Relaxed structures: PtSSe

Sheets with different numbers of layers were taken from layered PtSSe, stacked as in the bulk. Each sheet stands free in vacuum, and its atoms and in-plane lattice relaxed.

PtSSe (Cm), relaxed in HSE06+D3 (VASP):
{"group": "Cm", "cell": {"a": 12.253, "b": 3.616, "c": 8.2, "beta": 99.57}, "sites": [["Pt", "2a", 0.0035, 0, 0.9963], ["Pt", "2a", 0.171, 0.5, 0.3296], ["Pt", "2a", 0.3283, 0, 0.6714], ["S", "2a", 0.0431, 0, 0.288], ["S", "2a", 0.2995, 0, 0.3773], ["S", "2a", 0.458, 0.5, 0.7028], ["Se", "2a", 0.1449, 0.5, 0.0193], ["Se", "2a", 0.1883, 0.5, 0.6359], ["Se", "2a", 0.3634, 0, 0.9795]]}

A sheet of PtSSe (Cm), 1 layer, relaxed in HSE06+D3 (VASP):
9
Lattice="3.5879 0 0 -1.794 9.3204 0 0 0 15.865" pbc="T T F"
Se 0 8.299 6.522
S 0 2.099 6.8
S 1.794 5.134 6.77
Pt 0 0 7.915
Pt 0 6.213 7.911
Pt 1.794 3.107 8.018
S 1.794 7.261 9.063
Se 1.794 0.989 9.318
Se 0 4.179 9.344

A sheet of PtSSe (Cm), 1 layer, relaxed in rVV10 (our DFT code):
9
Lattice="3.6679 0 0 -1.834 9.5281 0 0 0 15.865" pbc="T T F"
Se 0 8.487 6.471
S 1.834 5.246 6.737
S 0 2.145 6.769
Pt 0 0.001 7.912
Pt 0 6.351 7.908
Pt 1.834 3.176 8.022
S 1.834 7.426 9.089
Se 1.834 1.009 9.363
Se 0 4.273 9.39

A sheet of PtSSe (Cm), 1 layer, relaxed in r2SCAN+D3(BJ) (our DFT code):
9
Lattice="3.6006 0 0 -1.8003 9.3522 0 0 0 15.865" pbc="T T F"
Se 0 8.328 6.507
S 0 2.106 6.785
S 1.8 5.151 6.755
Pt 0 0 7.915
Pt 0 6.234 7.912
Pt 1.8 3.118 8.018
S 1.8 7.287 9.078
Se 1.8 0.992 9.333
Se 0 4.193 9.359

A sheet of PtSSe (Cm), 2 layers, relaxed in HSE06+D3 (VASP):
18
Lattice="3.5995 0 0 -1.7998 9.3467 0 0 0 21.0958" pbc="T T F"
Se 0 8.305 6.433
S 0 2.094 6.731
S 1.8 5.129 6.702
Pt 0 6.217 7.831
Pt 1.8 9.326 7.826
Pt 1.8 3.1 7.952
S 1.8 7.267 8.968
Se 1.8 0.96 9.214
Se 0 4.185 9.255
Se 0 2.067 11.853
S 1.8 5.2 12.13
S 0 8.226 12.088
Pt 1.8 3.092 13.225
Pt 1.8 9.312 13.213
Pt 0 6.204 13.335
S 1.8 1.02 14.359
Se 0 4.078 14.632
Se 1.8 7.28 14.654

A sheet of PtSSe (Cm), 2 layers, relaxed in rVV10 (our DFT code):
18
Lattice="3.6878 0 0 -1.8439 9.5736 0 0 0 21.0958" pbc="T T F"
Se 0 8.511 6.418
S 0 2.146 6.733
S 1.844 5.261 6.711
Pt 0 6.377 7.872
Pt 1.844 9.555 7.859
Pt 1.844 3.18 7.992
S 1.844 7.454 9.04
Se 1.844 0.984 9.286
Se 0 4.291 9.336
Se 0 2.117 11.779
S 0 8.419 12.01
S 1.844 5.318 12.057
Pt 1.844 3.165 13.191
Pt 1.844 9.531 13.17
Pt 0 6.349 13.294
S 1.844 1.04 14.35
Se 0 4.178 14.644
Se 1.844 7.447 14.658

A sheet of PtSSe (Cm), 2 layers, relaxed in r2SCAN+D3(BJ) (our DFT code):
18
Lattice="3.6131 0 0 -1.8066 9.3815 0 0 0 21.0958" pbc="T T F"
Se 0 8.338 6.424
S 0 2.103 6.723
S 1.807 5.15 6.697
Pt 0 6.244 7.843
Pt 1.807 9.362 7.834
Pt 1.807 3.114 7.963
S 1.807 7.299 8.996
Se 1.807 0.963 9.234
Se 0 4.204 9.28
Se 0 2.074 11.833
S 1.807 5.216 12.104
S 0 8.252 12.059
Pt 1.807 3.102 13.217
Pt 1.807 9.343 13.201
Pt 0 6.224 13.324
S 1.807 1.021 14.366
Se 0 4.093 14.641
Se 1.807 7.304 14.659
